Computed properties of ZrTiRu (I4mm)

This crystal was modelled from ZrTaRu (I4mm) by replacing Ta by Ti.

How was it computed?
r2SCAN: meta-GGA DFT (our DFT code), gave the structure
PBEsol: plane-wave DFT (our DFT code), relaxed for itself

Computing times, on virtual CPUs of a shared AMD EPYC server
Method | k-points | One run
r2SCAN (our DFT code) | 12×12×12 | 47 s on 1 CPU
PBEsol (our DFT code) | 12×12×12 | 24 s on 1 CPU
r2SCAN+SOC (our DFT code) | 12×12×12 | 71 s on 1 CPU
HSE06 (our DFT code) | 10×10×10 | 39 s on 4 CPUs
HSE12s (our DFT code) | 10×10×10 | 53 s on 4 CPUs
RPA@r2SCAN (VASP) | n/a | not given
One run is the wall time to compute the 3-atom cell from scratch, at fixed geometry with those k-points, plus any analysis of its bands, orbitals and charges, which differs between methods. The RPA's time for a cell covers about twenty starts of its program, on the primitive cell and several k-meshes, which count as one run.

The plasma energy is the unscreened one, from the bands' slopes on the Fermi surface, which was sampled on a fine grid of its own, and not on the k-mesh. It is not the plasmon's energy, which is shifted by transitions between bands. Among metals that have been measured, Drude fits to optical data mostly come within 10% of such values for simple and noble metals. They are up to about 40% lower for transition metals and their compounds, and lower still for strongly correlated ones. The mean over directions is a root mean square, and can be far from the value in any one direction: here the values in the basal plane and along c differ by a factor of up to 1.6. The resistivity is only the part that phonons cause in a perfect, ordered crystal, by the Boltzmann equation with harmonic phonons and no thermal expansion. In tests, half of 74 compounds measured 1.1 to 2 times r2SCAN's value, or 1.2 to 2.1 times PBEsol's, in part from their defects. A quarter measured more, carbides often several times as much, and a few about a third less than was computed. The mean over directions is the inverse of the mean conductivity, and is near a polycrystal's value.

Where are the atoms?
data_ZrTiRu
_symmetry_space_group_name_H-M 'I4mm'
_symmetry_Int_Tables_number 107
_cell_length_a 3.176
_cell_length_b 3.176
_cell_length_c 10.173
_cell_angle_alpha 90
_cell_angle_beta 90
_cell_angle_gamma 90
loop_
_atom_site_label
_atom_site_fract_x
_atom_site_fract_y
_atom_site_fract_z
Zr1 0 0 0.9977
Ru1 0 0 0.3302
Ti1 0 0 0.6901

What does the calculation predict?
Property | r2SCAN | PBEsol
Formation energy (eV/atom) | −0.474 | −0.432
Volume per atom (Å³) | 17.10 | 16.61
Resistivity from phonons at 300 K (mean over directions), in μΩ cm | 33.7 | 28.2
Drude plasma energy (mean over directions), in eV | 4.17 | 4.33

It has no band gap in r2SCAN. It has none in HSE06 or HSE12s either.

What is known of its stability?
At 0 K, r2SCAN finds no imaginary vibration in a supercell of 192 atoms. The RPA's numerical error is about 5 meV per atom in a crystal with a clear gap and 15 in one without, or at times three times that, so it doesn't resolve smaller differences. In RPA@r2SCAN (VASP), at the r2SCAN geometry, this crystal's formation energy from the elements is −0.423 eV/atom.